Relaxed structures: AgAlTe2

In AgAlTe2, every Ag atom was replaced by Na, K or Cu. Each began in the structure of AgAlTe2, and the atoms and the lattice relaxed within its symmetry.

CuAlTe2 (Amm2), unstable to distortion according to a learned potential, relaxed in PBE+D3(BJ):
{"group": "Amm2", "cell": {"a": 3.751, "b": 3.736, "c": 13.703}, "sites": [["Al", "2a", 0, 0, 0.1853], ["Cu", "2b", 0.5, 0, 0.8187], ["Te", "2a", 0, 0, 0.3763], ["Te", "2b", 0.5, 0, 0.6197]]}

NaAlTe2 (Amm2), held on the lattice of AgAlTe2, relaxed in PBE+D3(BJ):
{"group": "Amm2", "cell": {"a": 3.907, "b": 3.896, "c": 13.7}, "sites": [["Al", "2a", 0, 0, 0.1798], ["Na", "2b", 0.5, 0, 0.8342], ["Te", "2a", 0, 0, 0.3733], ["Te", "2b", 0.5, 0, 0.6127]]}
